Computed properties of ZrAuAl (P63/mmc)

ZrAuAl was derived from TiAuAl (P63/mmc) by replacing Ti by Zr.

Method
We optimised the atoms and lattice with plane-wave r2SCAN in our DFT code, keeping the symmetry. For comparison we relaxed it with the hybrid HSE06 (our DFT code), PBEsol (our DFT code) and the machine-learned potential PET-OMAD-S.

Computing times, on virtual CPUs of a shared AMD EPYC server
Method | k-points | One run
r2SCAN (our DFT code) | 9×9×6 | 27 s on 1 CPU
r2SCAN (GPAW) | 9×9×6 | not given
PBEsol (our DFT code) | 9×9×6 | 29 s on 1 CPU
LAK (VASP) | 9×9×6 | not given
HSE06 (our DFT code) | 7×7×5 | 56 s on 2 CPUs
HSEsol (our DFT code) | 7×7×5 | 59 s on 2 CPUs
PET-OMAD-S | n/a | under 1 s on 1 CPU
One run is the wall time to compute the 6-atom cell from scratch, at fixed geometry with those k-points, plus any analysis of its bands, orbitals and charges, which differs between methods.

HSE06 tends to make a metal's bands too wide and its moments too large, so a GGA is often nearer to measurement. The density of states is a broadened average over interpolated bands, and can be 20% or more from the value at the Fermi level itself.

Structure
The crystal is hexagonal (P63/mmc). Its primitive cell in extended XYZ format, in Å:
6
Lattice="2.2152 0 3.8354 2.2139 0 -3.8361 0 6.5021 0" pbc="T T T"
Al 2.214 4.877 -1.279
Al 2.215 1.626 1.278
Zr 0 0 0
Zr 0 3.251 0
Au 2.214 1.626 -1.279
Au 2.215 4.877 1.278

Properties
Property | r2SCAN | HSE06 | PBEsol | PET-OMAD-S
Formation energy (eV/atom) | −0.665 | −0.663 | −0.648 | −0.648
Volume per atom (Å³) | 18.41 | 18.37 | 17.88 | 17.88
Bulk modulus (GPa) | n/a | 137 | 132 | 122
Density of states at E_F (states/eV per atom) | 0.67 | 0.43 | 0.85 | n/a
Shear modulus (GPa) | n/a | 76 | 50 | 55
Debye temperature from elasticity (K) | n/a | 356 | 289 | 303
Highest phonon at Γ (cm⁻¹) | 331 | 335 | 317 | 323

It has no band gap in r2SCAN, and the states at the Fermi level are mainly Zr d. It has none in HSE06 or HSEsol either. The force field EAM has no result, as it relaxes the parent to another structure.

Stability
At 0 K, r2SCAN finds it unstable, with imaginary vibration at the zone centre (down to 106i cm⁻¹).